Relaxed structures: C16H10HgN4O2

In C16H10HgN4O2, every Hg atom was replaced by Zn or Cd. Each began in the structure of C16H10HgN4O2, and the atoms and the lattice relaxed within its symmetry.

C16H10HgN4O2 (P-1), relaxed in HSE06+D3 (VASP):
{"group": "P-1", "cell": {"a": 4.638, "b": 7.415, "c": 10.73, "alpha": 107.49, "beta": 95.49, "gamma": 94.99}, "sites": [["C", "2i", 0.1277, 0.0023, 0.8457], ["C", "2i", 0.1864, 0.027, 0.7202], ["C", "2i", 0.2204, 0.4788, 0.3195], ["C", "2i", 0.2991, 0.4999, 0.2015], ["C", "2i", 0.3206, 0.3394, 0.3669], ["C", "2i", 0.4154, 0.7621, 0.8218], ["C", "2i", 0.4775, 0.3795, 0.1318], ["C", "2i", 0.4938, 0.7818, 0.7024], ["H", "2i", 0.0159, 0.9063, 0.0977], ["H", "2i", 0.0765, 0.573, 0.3724], ["H", "2i", 0.2156, 0.6105, 0.167], ["H", "2i", 0.2596, 0.3239, 0.4586], ["H", "2i", 0.457, 0.6104, 0.9602], ["Hg", "1f", 0.5, 0, 0.5], ["N", "2i", 0.2366, 0.8793, 0.8932], ["N", "2i", 0.382, 0.9193, 0.6574], ["O", "2i", 0.0695, 0.1409, 0.6726]]}

C16H10ZnN4O2 (P-1), relaxed in HSE06+D3 (VASP):
{"group": "P-1", "cell": {"a": 3.866, "b": 8.418, "c": 10.43, "alpha": 80.01, "beta": 81.33, "gamma": 86.71}, "sites": [["C", "2i", 0.146, 0.9964, 0.1656], ["C", "2i", 0.1864, 0.499, 0.6901], ["C", "2i", 0.2021, 0.0069, 0.2977], ["C", "2i", 0.2461, 0.5035, 0.8186], ["C", "2i", 0.2881, 0.3661, 0.6317], ["C", "2i", 0.4158, 0.376, 0.8867], ["C", "2i", 0.4618, 0.7574, 0.1727], ["C", "2i", 0.4678, 0.2366, 0.6992], ["H", "2i", 0.0101, 0.9101, 0.8869], ["H", "2i", 0.0563, 0.6022, 0.6382], ["H", "2i", 0.1558, 0.6083, 0.863], ["H", "2i", 0.2407, 0.3609, 0.5329], ["H", "2i", 0.4657, 0.3749, 0.9861], ["N", "2i", 0.2742, 0.8783, 0.1066], ["N", "2i", 0.4134, 0.895, 0.3565], ["O", "2i", 0.0672, 0.1159, 0.3626], ["Zn", "1f", 0.5, 0, 0.5]]}

C16H10ZnN4O2 (P-1), relaxed in rVV10 (our DFT code):
{"group": "P-1", "cell": {"a": 3.847, "b": 8.382, "c": 10.411, "alpha": 79.32, "beta": 80.81, "gamma": 87.14}, "sites": [["C", "2i", 0.1395, 0.9995, 0.1617], ["C", "2i", 0.1868, 0.5002, 0.6882], ["C", "2i", 0.1936, 0.0111, 0.2943], ["C", "2i", 0.2462, 0.5056, 0.8178], ["C", "2i", 0.2899, 0.3654, 0.6308], ["C", "2i", 0.4172, 0.3772, 0.8879], ["C", "2i", 0.4578, 0.7579, 0.1707], ["C", "2i", 0.4714, 0.2352, 0.6999], ["H", "2i", 0.0174, 0.9065, 0.8922], ["H", "2i", 0.0558, 0.6041, 0.6351], ["H", "2i", 0.155, 0.6118, 0.8613], ["H", "2i", 0.2434, 0.3595, 0.5311], ["H", "2i", 0.4665, 0.3767, 0.988], ["N", "2i", 0.2687, 0.8793, 0.1026], ["N", "2i", 0.4074, 0.8978, 0.3552], ["O", "2i", 0.0536, 0.1212, 0.3592], ["Zn", "1f", 0.5, 0, 0.5]]}

C16H10ZnN4O2 (P-1), relaxed in r2SCAN+D3(BJ) (our DFT code):
{"group": "P-1", "cell": {"a": 3.716, "b": 8.489, "c": 10.441, "alpha": 80.47, "beta": 80.9, "gamma": 86.71}, "sites": [["C", "2i", 0.1462, 0.9965, 0.1653], ["C", "2i", 0.1918, 0.502, 0.6891], ["C", "2i", 0.1967, 0.0054, 0.2979], ["C", "2i", 0.2493, 0.506, 0.8181], ["C", "2i", 0.2916, 0.3687, 0.6307], ["C", "2i", 0.416, 0.3778, 0.8869], ["C", "2i", 0.461, 0.756, 0.1724], ["C", "2i", 0.4696, 0.2387, 0.6986], ["H", "2i", 0.008, 0.9088, 0.8876], ["H", "2i", 0.0652, 0.6057, 0.6368], ["H", "2i", 0.1596, 0.611, 0.8624], ["H", "2i", 0.2463, 0.3637, 0.5316], ["H", "2i", 0.4644, 0.3765, 0.9865], ["N", "2i", 0.2761, 0.8778, 0.1056], ["N", "2i", 0.4103, 0.8925, 0.3578], ["O", "2i", 0.0549, 0.1136, 0.3642], ["Zn", "1f", 0.5, 0, 0.5]]}

C16H10CdN4O2 (P-1), relaxed in HSE06+D3 (VASP):
{"group": "P-1", "cell": {"a": 3.89, "b": 8.602, "c": 10.616, "alpha": 76.47, "beta": 79.78, "gamma": 83.98}, "sites": [["C", "2i", 0.1412, 0.9817, 0.1605], ["C", "2i", 0.1679, 0.5172, 0.6922], ["C", "2i", 0.198, 0.9856, 0.2904], ["C", "2i", 0.2297, 0.5168, 0.8185], ["C", "2i", 0.277, 0.3878, 0.6365], ["C", "2i", 0.4057, 0.3872, 0.8871], ["C", "2i", 0.4657, 0.7432, 0.1698], ["C", "2i", 0.4657, 0.2563, 0.7039], ["Cd", "1f", 0.5, 0, 0.5], ["H", "2i", 0.0169, 0.9216, 0.8921], ["H", "2i", 0.0303, 0.6214, 0.6399], ["H", "2i", 0.1363, 0.6196, 0.8605], ["H", "2i", 0.2287, 0.3868, 0.5394], ["H", "2i", 0.4571, 0.3821, 0.9849], ["N", "2i", 0.2736, 0.8667, 0.1032], ["N", "2i", 0.4082, 0.8708, 0.3508], ["O", "2i", 0.0597, 0.096, 0.3507]]}
